Relaxed structures: Sb4SeTe5

Hydrostatic pressure was applied to Sb4SeTe5. The atoms and the lattice relaxed at each pressure.

Sb4SeTe5 (Cm), unstable to distortion according to a learned potential, relaxed in PBE+D3(BJ) (Quantum ESPRESSO):
{"group": "Cm", "cell": {"a": 15.016, "b": 4.207, "c": 9.564, "beta": 95.06}, "sites": [["Sb", "2a", 0.0239, 0, 0.8005], ["Sb", "2a", 0.2233, 0, 0.1841], ["Sb", "2a", 0.2692, 0.5, 0.8082], ["Sb", "2a", 0.4798, 0.5, 0.2103], ["Se", "2a", 0.1415, 0.5, 0.9864], ["Te", "2a", 0.074, 0.5, 0.3756], ["Te", "2a", 0.1715, 0, 0.6285], ["Te", "2a", 0.3215, 0.5, 0.3656], ["Te", "2a", 0.3673, 0, 0.0047], ["Te", "2a", 0.4281, 0, 0.6359]]}

Sb4SeTe5 (Cm), unstable to distortion according to a learned potential, relaxed in r2SCAN+rVV10 (VASP):
{"group": "Cm", "cell": {"a": 15.265, "b": 4.213, "c": 10.187, "beta": 95.9}, "sites": [["Sb", "2a", 0.0203, 0, 0.7966], ["Sb", "2a", 0.2295, 0, 0.1719], ["Sb", "2a", 0.2641, 0.5, 0.8213], ["Sb", "2a", 0.4823, 0.5, 0.2125], ["Se", "2a", 0.144, 0.5, 0.9874], ["Te", "2a", 0.0733, 0.5, 0.3654], ["Te", "2a", 0.1681, 0, 0.6484], ["Te", "2a", 0.3246, 0.5, 0.3459], ["Te", "2a", 0.3663, 0, 0.0049], ["Te", "2a", 0.4275, 0, 0.6457]]}

Sb4SeTe5 (Cm), unstable to distortion according to a learned potential, relaxed in vdW-DF-C09 (SIESTA):
{"group": "Cm", "cell": {"a": 15.287, "b": 4.258, "c": 9.675, "beta": 94.89}, "sites": [["Sb", "2a", 0.0254, 0, 0.8014], ["Sb", "2a", 0.224, 0, 0.185], ["Sb", "2a", 0.269, 0.5, 0.8073], ["Sb", "2a", 0.478, 0.5, 0.2092], ["Se", "2a", 0.1419, 0.5, 0.988], ["Te", "2a", 0.0715, 0.5, 0.3724], ["Te", "2a", 0.1722, 0, 0.629], ["Te", "2a", 0.3212, 0.5, 0.366], ["Te", "2a", 0.3663, 0, 0.0035], ["Te", "2a", 0.4304, 0, 0.6381]]}

Sb4SeTe5 (Cm), at 2 GPa, relaxed in PBE+D3(BJ) (Quantum ESPRESSO):
{"group": "Cm", "cell": {"a": 14.833, "b": 4.159, "c": 9.277, "beta": 94.31}, "sites": [["Sb", "2a", 0.0247, 0, 0.8053], ["Sb", "2a", 0.2212, 0, 0.1909], ["Sb", "2a", 0.2709, 0.5, 0.8021], ["Sb", "2a", 0.4792, 0.5, 0.2051], ["Se", "2a", 0.1407, 0.5, 0.9882], ["Te", "2a", 0.0734, 0.5, 0.376], ["Te", "2a", 0.172, 0, 0.6214], ["Te", "2a", 0.3219, 0.5, 0.3739], ["Te", "2a", 0.3672, 0, 0.0037], ["Te", "2a", 0.4289, 0, 0.6334]]}

Sb4SeTe5 (Cm), at 2 GPa, relaxed in r2SCAN+rVV10 (VASP):
{"group": "Cm", "cell": {"a": 15.053, "b": 4.177, "c": 9.633, "beta": 94.84}, "sites": [["Sb", "2a", 0.0234, 0, 0.7991], ["Sb", "2a", 0.2252, 0, 0.1828], ["Sb", "2a", 0.2675, 0.5, 0.8114], ["Sb", "2a", 0.4796, 0.5, 0.2098], ["Se", "2a", 0.1431, 0.5, 0.9881], ["Te", "2a", 0.0728, 0.5, 0.3693], ["Te", "2a", 0.1708, 0, 0.633], ["Te", "2a", 0.3227, 0.5, 0.362], ["Te", "2a", 0.3658, 0, 0.0045], ["Te", "2a", 0.4291, 0, 0.6401]]}

Sb4SeTe5 (Cm), at 4 GPa, relaxed in PBE+D3(BJ) (Quantum ESPRESSO):
{"group": "Cm", "cell": {"a": 14.715, "b": 4.114, "c": 9.083, "beta": 93.74}, "sites": [["Sb", "2a", 0.0257, 0, 0.8099], ["Sb", "2a", 0.2201, 0, 0.1963], ["Sb", "2a", 0.2719, 0.5, 0.7972], ["Sb", "2a", 0.4785, 0.5, 0.2004], ["Se", "2a", 0.1405, 0.5, 0.9896], ["Te", "2a", 0.0726, 0.5, 0.3754], ["Te", "2a", 0.1719, 0, 0.6165], ["Te", "2a", 0.3225, 0.5, 0.3797], ["Te", "2a", 0.3666, 0, 0.0026], ["Te", "2a", 0.4298, 0, 0.6325]]}

Sb4SeTe5 (Cm), at 4 GPa, relaxed in r2SCAN+rVV10 (VASP):
{"group": "Cm", "cell": {"a": 14.867, "b": 4.142, "c": 9.365, "beta": 94.35}, "sites": [["Sb", "2a", 0.0243, 0, 0.8023], ["Sb", "2a", 0.2228, 0, 0.1883], ["Sb", "2a", 0.2694, 0.5, 0.806], ["Sb", "2a", 0.4791, 0.5, 0.2066], ["Se", "2a", 0.1422, 0.5, 0.9883], ["Te", "2a", 0.0728, 0.5, 0.3714], ["Te", "2a", 0.1716, 0, 0.6262], ["Te", "2a", 0.3223, 0.5, 0.3693], ["Te", "2a", 0.366, 0, 0.0044], ["Te", "2a", 0.4294, 0, 0.6371]]}

Sb4SeTe5 (Cm), at 8 GPa, relaxed in PBE+D3(BJ) (Quantum ESPRESSO):
{"group": "Cm", "cell": {"a": 14.471, "b": 3.978, "c": 8.928, "beta": 91.44}, "sites": [["Sb", "2a", 0.0266, 0, 0.8155], ["Sb", "2a", 0.218, 0, 0.2031], ["Sb", "2a", 0.2734, 0.5, 0.7923], ["Sb", "2a", 0.4778, 0.5, 0.1935], ["Se", "2a", 0.1378, 0.5, 0.9935], ["Te", "2a", 0.071, 0.5, 0.3772], ["Te", "2a", 0.1733, 0, 0.6102], ["Te", "2a", 0.3229, 0.5, 0.3862], ["Te", "2a", 0.368, 0, 0.9998], ["Te", "2a", 0.4312, 0, 0.6287]]}

Sb4SeTe5 (Cm), at 8 GPa, relaxed in r2SCAN+rVV10 (VASP):
{"group": "Cm", "cell": {"a": 14.618, "b": 4.074, "c": 9.039, "beta": 93.69}, "sites": [["Sb", "2a", 0.0256, 0, 0.809], ["Sb", "2a", 0.2204, 0, 0.1962], ["Sb", "2a", 0.2716, 0.5, 0.7984], ["Sb", "2a", 0.4785, 0.5, 0.2001], ["Se", "2a", 0.1413, 0.5, 0.9892], ["Te", "2a", 0.0721, 0.5, 0.3725], ["Te", "2a", 0.1718, 0, 0.6181], ["Te", "2a", 0.3229, 0.5, 0.3783], ["Te", "2a", 0.3658, 0, 0.0035], ["Te", "2a", 0.4302, 0, 0.6345]]}
